Relaxed structures: HfNbN2

The amount of Ta in HfNbN2 was varied, by putting it in place of one Nb atom in cells of 36 and 16 atoms. In each cell the atoms and the lattice relaxed.

Ta substituting for Nb in HfNbN2 (P-6m2), 11.1% Ta, relaxed in PBE (VASP):
{"group": "R3m", "cell": {"a": 9.149, "c": 16.648}, "sites": [["Hf", "9b", 0.1103, 0.5552, 0.2774], ["Hf", "9b", 0.1105, 0.5552, 0.6113], ["Hf", "9b", 0.1106, 0.5553, 0.9446], ["N", "9b", 0.2205, 0.1102, 0.6968], ["N", "9b", 0.2205, 0.1102, 0.8586], ["N", "9b", 0.2218, 0.1109, 0.1924], ["N", "9b", 0.2219, 0.1109, 0.0299], ["N", "9b", 0.2222, 0.1111, 0.3634], ["N", "9b", 0.2222, 0.4444, 0.1922], ["Nb", "3a", 0, 0, 0.1112], ["Nb", "3a", 0, 0, 0.4444], ["Nb", "18c", 0, 0.3327, 0.1111], ["Ta", "3a", 0, 0, 0.7777]]}

Ta substituting for Nb in HfNbN2 (P-6m2), 25% Ta, relaxed in PBE (VASP):
{"group": "P-6m2", "cell": {"a": 6.097, "c": 5.554}, "sites": [["Hf", "1e", "2/3", "1/3", 0], ["Hf", "3j", 0.167, 0.334, 0], ["N", "2h", "1/3", "2/3", 0.2563], ["N", "6n", 0.3312, 0.1656, 0.2573], ["Nb", "3k", 0.0013, 0.5006, 0.5], ["Ta", "1b", 0, 0, 0.5]]}
